Relaxed structures: PbSe

In PbSe, one Pb atom in 16 was replaced by Ni, Ru or Ta. All runs used one cell of 32 atoms, in which the atoms and the lattice relaxed.

Ni substituting for Pb in PbSe (Fm-3m), 1 in 16, spin-polarized, relaxed in r2SCAN:
{"group": "R3m", "cell": {"a": 17.383, "c": 10.73}, "sites": [["Ni", "3a", 0, 0, 0.9305], ["Pb", "9b", 0.004, 0.502, 0.9922], ["Pb", "9b", 0.0838, 0.1676, 0.6643], ["Pb", "9b", 0.1666, 0.0833, 0.3325], ["Pb", "18c", 0.0011, 0.2482, 0.0011], ["Se", "3a", 0, 0, 0.5033], ["Se", "9b", 0.0001, 0.5, 0.5032], ["Se", "9b", 0.0851, 0.1702, 0.1737], ["Se", "9b", 0.1481, 0.074, 0.8519], ["Se", "18c", 0.0829, 0.4155, 0.17]]}

Ni substituting for Pb in PbSe (Fm-3m), 1 in 16, spin-polarized, relaxed in PBEsol:
{"group": "R3m", "cell": {"a": 17.159, "c": 10.617}, "sites": [["Ni", "3a", 0, 0, 0.4746], ["Pb", "9b", 0.0835, 0.1669, 0.0419], ["Pb", "9b", 0.1669, 0.0835, 0.7107], ["Pb", "9b", 0.1672, 0.3343, 0.7108], ["Pb", "18c", 0.0864, 0.4184, 0.0375], ["Se", "3a", 0, 0, 0.8727], ["Se", "9b", 0.0754, 0.1508, 0.525], ["Se", "9b", 0.1669, 0.3337, 0.2053], ["Se", "9b", 0.1725, 0.0862, 0.1976], ["Se", "18c", 0.0002, 0.2514, 0.8711]]}

Ru substituting for Pb in PbSe (Fm-3m), 1 in 16, relaxed in r2SCAN:
{"group": "R3m", "cell": {"a": 17.332, "c": 10.64}, "sites": [["Pb", "9b", 0.0833, 0.1667, 0.044], ["Pb", "9b", 0.1633, 0.0816, 0.7038], ["Pb", "9b", 0.1741, 0.3483, 0.7323], ["Pb", "18c", 0.0019, 0.2487, 0.3811], ["Ru", "3a", 0, 0, 0.3755], ["Se", "3a", 0, 0, 0.8751], ["Se", "9b", 0.0683, 0.1366, 0.5107], ["Se", "9b", 0.1526, 0.0763, 0.2207], ["Se", "9b", 0.1667, 0.3334, 0.2086], ["Se", "18c", 0.0031, 0.2521, 0.8738]]}

Ru substituting for Pb in PbSe (Fm-3m), 1 in 16, relaxed in PBEsol:
{"group": "R3m", "cell": {"a": 17.134, "c": 10.483}, "sites": [["Pb", "9b", 0.0834, 0.1668, 0.7932], ["Pb", "9b", 0.1636, 0.0818, 0.4542], ["Pb", "9b", 0.176, 0.352, 0.4826], ["Pb", "18c", 0.0018, 0.249, 0.1305], ["Ru", "3a", 0, 0, 0.1215], ["Se", "3a", 0, 0, 0.6256], ["Se", "9b", 0.0001, 0.5, 0.6253], ["Se", "9b", 0.0677, 0.1354, 0.2587], ["Se", "9b", 0.1475, 0.0737, 0.9759], ["Se", "18c", 0.0021, 0.2513, 0.6245]]}
